TaNbWC3 (P3m1)

This crystal was derived from TaNbWN3 (P3m1; itself made from WN by substitution) by replacing N by C.

How was it computed?
Structure relaxed by PBE in the program VASP. Relaxed separately: the machine-learned potential PET-OMAD-S.

Computing times, on virtual CPUs of a shared server
Method | k-points | One run
PBE (VASP) | 14×14×4 | 2.2 min on 1 CPU
PET-OMAD-S | n/a | under 1 s on 1 CPU
One run is the wall time to compute the 6-atom cell from scratch, at fixed geometry with those k-points, plus any analysis of its bands, orbitals and charges, which differs between methods.

The density of states is a broadened average over interpolated bands, and can be 20% or more from the value at the Fermi level itself. The formation energy's elemental references include diamond-cubic C.

What does the calculation predict?
Formation energy (eV/atom): PBE gives −0.207, PET-OMAD-S gives −0.281
Volume per atom (Å³): PBE gives 11.24, PET-OMAD-S gives 10.96
Bulk modulus (GPa): PET-OMAD-S gives 296
Density of states at E_F (states/eV per atom): PBE gives 0.62

It has no band gap in PBE, and the states at the Fermi level are mainly Nb d, Ta d and W d.

What is known of its stability?
At 0 K, PET-OMAD-S finds no imaginary vibration in a supercell of 24 atoms.

Where are the atoms?
The crystal is trigonal (P3m1). Its primitive cell in POSCAR format:
TaNbWC3
1.0
3.0046 0 0
-1.5023 2.6021 0
0 0 8.6225
C Nb Ta W
3 1 1 1
Direct
0.6667 0.3333 0.0083
0.6667 0.3333 0.3254
0.6667 0.3333 0.6663
0 0 0.8338
0 0 0.4997
0 0 0.1664